Crystal record: Ta6Mo3Ir2Co (I4/mmm)

Ta6Mo3Ir2Co was derived from Ta6Mo3Ru2Co (I4/mmm; itself made from Ta2MoRu by substitution) by replacing Ru by Ir.

How was it computed?
Structure relaxed by PBE in the program Quantum ESPRESSO. Also run on that structure: all-electron LDA (VWN) (FLEUR). Relaxed separately: the machine-learned potential MACE-MPA-0.

Computing times, on virtual CPUs of a shared server
Method | k-points | One run
PBE (Quantum ESPRESSO) | 7×7×7 | 4.2 min on 16 CPUs
LDA (VWN) (FLEUR) | 7×7×7 | not given
MACE-MPA-0 | n/a | under 1 s on 1 CPU
One run is the wall time to compute the 12-atom cell from scratch, at fixed geometry with those k-points, plus any analysis of its bands, orbitals and charges, which differs between methods.

The density of states is a broadened average over interpolated bands, and can be 20% or more from the value at the Fermi level itself. The spins were started parallel, and another order may lie lower.

Where are the atoms?
{"space_group": "I4/mmm (No. 139)", "abc_angstrom": [4.514, 4.514, 19.137], "angles": [90, 90, 90], "sites": [["Co", "2a", 0, 0, 0], ["Mo", "2b", 0, 0, 0.5], ["Mo", "4e", 0, 0, 0.1662], ["Ir", "4e", 0, 0, 0.3332], ["Ta", "8g", 0, 0.5, 0.0808], ["Ta", "4d", 0, 0.5, 0.25]]}

What does the calculation predict?
Property | PBE | MACE-MPA-0 | LDA (VWN)
Formation energy (eV/atom) | −0.308 | −0.349 | n/a
Spin moment per atom (μB) | 0.15 | n/a | 0.11
Volume per atom (Å³) | 16.25 | 16.16 | n/a
Bulk modulus (GPa) | n/a | 286 | n/a
Density of states within 0.4 eV of E_F (states/eV per atom) | 0.63 | n/a | 0.72

It has no band gap in PBE.

What is known of its stability?
At 0 K, MACE-MPA-0 finds no imaginary vibration in a supercell of 48 atoms.